Trigonal BaCu2Si from first principles

The starting structure is a calculated one from the Alexandria database (agm003186955).

Our DFT code relaxed the cell in r2SCAN, with our DFT code's soft PAW datasets, plane waves to 500 eV, Gaussian smearing of 0.1 eV. A copy was also relaxed with the hybrid HSE06 (our DFT code).

Computing times, on virtual CPUs of a shared AMD EPYC server
Method | k-points | One run
r2SCAN (our DFT code) | 10×10×10 | 50 s on 1 CPU
SCAN+rVV10 (VASP) | 10×10×10 | not given
r2SCAN+rVV10 (our DFT code) | 10×10×10 | 32 s on 1 CPU
HSE06 (our DFT code) | 8×8×8 | 56 s on 4 CPUs
One run is the wall time to compute the 4-atom cell from scratch, at fixed geometry with those k-points, plus any analysis of its bands, orbitals and charges, which differs between methods.

The plasma energy is the unscreened one, from the bands' slopes on the Fermi surface, which was sampled on a fine grid of its own, and not on the k-mesh. It is not the plasmon's energy, which is shifted by transitions between bands. Among metals that have been measured, Drude fits to optical data mostly come within 10% of such values for simple and noble metals. They are up to about 40% lower for transition metals and their compounds, and lower still for strongly correlated ones. The mean over directions is a root mean square, and can be far from the value in any one direction: here the values in the basal plane and along c differ by a factor of up to 2.0. The resistivity is only the part that phonons cause in a perfect, ordered crystal, by the Boltzmann equation with harmonic phonons and no thermal expansion. In tests, half of 74 compounds measured 1.1 to 2 times r2SCAN's value, or 1.2 to 2.1 times PBEsol's, in part from their defects. A quarter measured more, carbides often several times as much, and a few about a third less than was computed. The mean over directions is the inverse of the mean conductivity, and is near a polycrystal's value. HSE06 tends to make a metal's bands too wide and its moments too large, so a GGA is often nearer to measurement.

Method | Formation energy (eV/atom) | Volume per atom (Å³) | Resistivity from phonons at 300 K (mean over directions), in μΩ cm | Drude plasma energy (mean over directions), in eV
r2SCAN | −0.295 | 21.22 | 24.1 | 4.57
HSE06 | −0.278 | 21.67 | n/a | n/a

It has no band gap in r2SCAN. It has none in HSE06 either.

At 0 K, r2SCAN finds no imaginary vibration in a supercell of 256 atoms.

The crystal is trigonal (R-3m). Its primitive cell in extended XYZ format, in Å:
4
Lattice="2.0837 3.6091 0 -2.0837 3.6091 0 0 -2.4061 5.6427" pbc="T T T"
Si 0 2.406 2.821
Cu 0 0 3.149
Cu 0 4.812 2.494
Ba 0 0 0